Relaxed structures: BaSr3Zn2

Films of BaSr3Zn2 with (110) faces were cut to different thicknesses. Each has the bulk's composition, and bare surfaces. Indices refer to the conventional cell of the ordered crystal (C2/m). The in-plane lattice was held at the bulk's, and all atoms relaxed.

BaSr3Zn2 (C2/m), relaxed in r2SCAN+D3(BJ)-ATM:
{"group": "C2/m", "cell": {"a": 19.332, "b": 4.492, "c": 13.572, "beta": 122.28}, "sites": [["Ba", "4i", 0.1621, 0, 0.2432], ["Sr", "4i", 0.0827, 0.5, 0.9332], ["Sr", "4i", 0.0862, 0.5, 0.4439], ["Sr", "4i", 0.1509, 0, 0.7463], ["Zn", "4i", 0.2349, 0, 0.5359], ["Zn", "4i", 0.2379, 0, 0.0349]]}

The (110) surface of BaSr3Zn2 (C2/m), 4.3 Å film, relaxed in r2SCAN:
12
Lattice="10.0459 0.084 0 -2.794 11.6852 0 0 0 16.5586" pbc="T T F"
Sr 0.564 9.561 6.621
Sr 2.326 2.667 6.848
Ba 7.557 3.401 7.133
Zn 8.118 7.177 7.35
Sr 4.611 6.866 7.49
Zn 4.971 1.119 7.707
Zn 3 0.206 8.852
Sr 0.567 6.144 9.068
Zn 7.105 5.918 9.209
Ba 7.666 9.694 9.426
Sr 2.852 10.344 9.711
Sr 4.613 3.45 9.938

The (110) surface of BaSr3Zn2 (C2/m), 4.3 Å film, relaxed in PBEsol:
12
Lattice="9.746 0.0049 0 -2.8004 11.4178 0 0 0 16.5586" pbc="T T F"
Sr 0.482 9.367 6.64
Sr 2.254 2.613 6.832
Ba 7.311 3.317 7.107
Zn 7.839 6.934 7.321
Sr 4.407 6.662 7.473
Zn 4.861 1.013 7.676
Zn 2.863 0.218 8.882
Sr 0.517 5.987 9.085
Zn 6.831 5.72 9.237
Ba 7.358 9.337 9.452
Sr 2.67 10.037 9.726
Sr 4.442 3.282 9.919

The (110) surface of BaSr3Zn2 (C2/m), 8.6 Å film, relaxed in r2SCAN:
24
Lattice="10.0459 0.084 0 -2.794 11.6852 0 0 0 20.835" pbc="T T F"
Sr 2.176 2.336 6.683
Sr 4.562 6.533 6.972
Ba 7.67 3.372 7.236
Zn 7.811 6.766 7.389
Sr 1.558 9.785 7.378
Zn 5.039 1.334 7.616
Ba 6.99 9.824 8.329
Zn 3.202 0.575 9.171
Zn 6.725 6.069 9.535
Sr 0.145 5.987 9.579
Sr 4.282 3.776 9.7
Sr 6.416 0.193 10.284
Sr 0.519 1.753 10.551
Sr -0.142 9.855 11.134
Sr 3.995 7.645 11.256
Zn 7.461 7.647 11.3
Zn 3.732 1.371 11.664
Ba 7.196 3.892 12.506
Zn 1.895 0.612 13.219
Zn 6.375 6.95 13.446
Sr 2.582 3.847 13.457
Ba 6.516 10.344 13.599
Sr -0.422 7.099 13.863
Sr 1.964 11.296 14.152

The (110) surface of BaSr3Zn2 (C2/m), 8.6 Å film, relaxed in PBEsol:
24
Lattice="9.746 0.0049 0 -2.8004 11.4178 0 0 0 20.835" pbc="T T F"
Sr 1.954 2.149 6.674
Sr 4.592 6.537 6.978
Ba 7.434 3.321 7.415
Sr 1.137 9.283 7.435
Zn 4.804 1.174 7.546
Zn 7.853 6.805 7.519
Ba 6.837 9.7 8.571
Zn 2.958 0.432 9.139
Sr 4.033 3.661 9.541
Zn 6.513 5.847 9.505
Sr 0.12 5.8 9.774
Sr 6.18 0.083 10.156
Sr 0.533 1.762 10.679
Sr 3.792 7.463 11.061
Zn 7.145 7.421 11.33
Sr -0.121 9.602 11.294
Zn 3.755 1.413 11.696
Ba 6.821 3.568 12.264
Zn 1.909 0.671 13.289
Zn 5.805 6.462 13.316
Sr 2.775 3.98 13.4
Ba 6.224 9.947 13.42
Sr -0.68 6.725 13.857
Sr 1.958 11.113 14.161

The (110) surface of BaSr3Zn2 (C2/m), 12.8 Å film, relaxed in r2SCAN:
36
Lattice="10.0459 0.084 0 -2.794 11.6852 0 0 0 25.1114" pbc="T T F"
Sr 1.866 1.256 6.451
Sr 5.167 7.048 6.663
Ba 7.691 3.442 7.298
Zn 4.854 1.063 7.459
Zn -1.644 6.933 7.455
Sr 1.338 9.299 7.522
Sr 3.802 3.78 8.985
Ba 7.476 9.783 8.951
Zn 6.736 6.126 9.248
Zn 3.19 0.369 9.278
Sr 6.422 0.149 10.072
Sr 0 6.096 10.076
Sr 0.548 1.84 10.735
Sr 4.136 7.563 10.804
Zn 3.729 1.547 11.534
Zn 7.352 7.441 11.524
Ba 6.695 3.989 11.852
Sr 0.415 9.91 11.889
Sr 2.688 4.342 13.223
Ba 6.453 10.347 13.259
Zn 2.168 1.019 13.577
Zn 5.797 6.896 13.587
Sr -1.033 6.689 14.307
Sr 5.349 0.727 14.377
Sr -0.525 2.418 15.039
Sr 3.103 8.157 15.035
Zn 2.707 2.198 15.834
Zn 6.413 8.211 15.864
Sr -0.699 10.472 16.126
Ba 5.673 4.553 16.161
Sr 1.765 4.953 17.589
Zn 1.043 1.504 17.652
Zn 4.747 7.319 17.656
Ba 5.458 10.894 17.813
Sr 7.982 7.288 18.448
Sr 4.031 1.311 18.66

The (110) surface of BaSr3Zn2 (C2/m), 12.8 Å film, relaxed in PBEsol:
36
Lattice="9.746 0.0049 0 -2.8004 11.4178 0 0 0 25.1114" pbc="T T F"
Sr 1.777 1.182 6.559
Sr 4.995 6.787 6.702
Ba 7.497 3.301 7.432
Zn 4.767 0.991 7.516
Zn -1.576 6.765 7.493
Sr 1.245 9.054 7.591
Ba 7.167 9.477 8.996
Sr 3.704 3.653 9.056
Zn 3.065 0.285 9.325
Zn 6.494 5.909 9.312
Sr 6.254 0.12 10.141
Sr -0.008 5.915 10.117
Sr 0.5 1.781 10.757
Sr 3.944 7.375 10.8
Zn 7.12 7.218 11.546
Zn 3.637 1.496 11.563
Ba 6.492 3.835 11.907
Sr 0.293 9.625 11.901
Sr 2.608 4.251 13.21
Ba 6.155 10.046 13.204
Zn 2.065 0.962 13.549
Zn 5.527 6.663 13.566
Sr -1.042 6.501 14.311
Sr 5.201 0.678 14.354
Sr -0.553 2.338 14.971
Sr 2.909 7.961 14.994
Zn 2.636 2.174 15.787
Zn 6.153 7.972 15.8
Ba 5.481 4.403 16.116
Sr -0.803 10.223 16.055
Sr 1.656 4.822 17.52
Zn 0.935 1.467 17.595
Zn 4.477 7.111 17.619
Ba 5.15 10.58 17.68
Sr 7.652 7.094 18.41
Sr 3.925 1.276 18.552

The (110) surface of BaSr3Zn2 (C2/m), 12.8 Å film, relaxed in r2SCAN+D3(BJ)-ATM:
36
Lattice="9.9236 0.0002 0 -2.8567 11.59 0 0 0 25.1114" pbc="T T F"
Sr 1.824 1.246 6.438
Sr 5.052 6.959 6.658
Ba 7.578 3.347 7.287
Zn 4.79 1.015 7.471
Zn -1.663 6.899 7.476
Sr 1.247 9.183 7.505
Sr 3.717 3.735 8.985
Ba 7.318 9.658 8.964
Zn 3.131 0.338 9.288
Zn 6.59 6.004 9.259
Sr 6.357 0.083 10.07
Sr -0.044 6.021 10.087
Sr 0.5 1.844 10.742
Sr 4.02 7.475 10.805
Zn 3.665 1.502 11.535
Zn 7.221 7.316 11.532
Ba 6.553 3.86 11.854
Sr 0.326 9.775 11.892
Sr 2.622 4.307 13.22
Ba 6.319 10.222 13.257
Zn 2.14 0.99 13.577
Zn 5.65 6.767 13.58
Sr -1.073 6.607 14.307
Sr 5.305 0.648 14.369
Sr -0.552 2.41 15.041
Sr 2.992 8.061 15.025
Zn 2.673 2.155 15.824
Zn 6.281 8.079 15.853
Ba 5.553 4.424 16.148
Sr -0.769 10.347 16.126
Zn 1.015 1.477 17.64
Sr 1.701 4.9 17.606
Zn 4.611 7.183 17.636
Ba 5.293 10.735 17.825
Sr 7.819 7.123 18.454
Sr 3.981 1.247 18.674
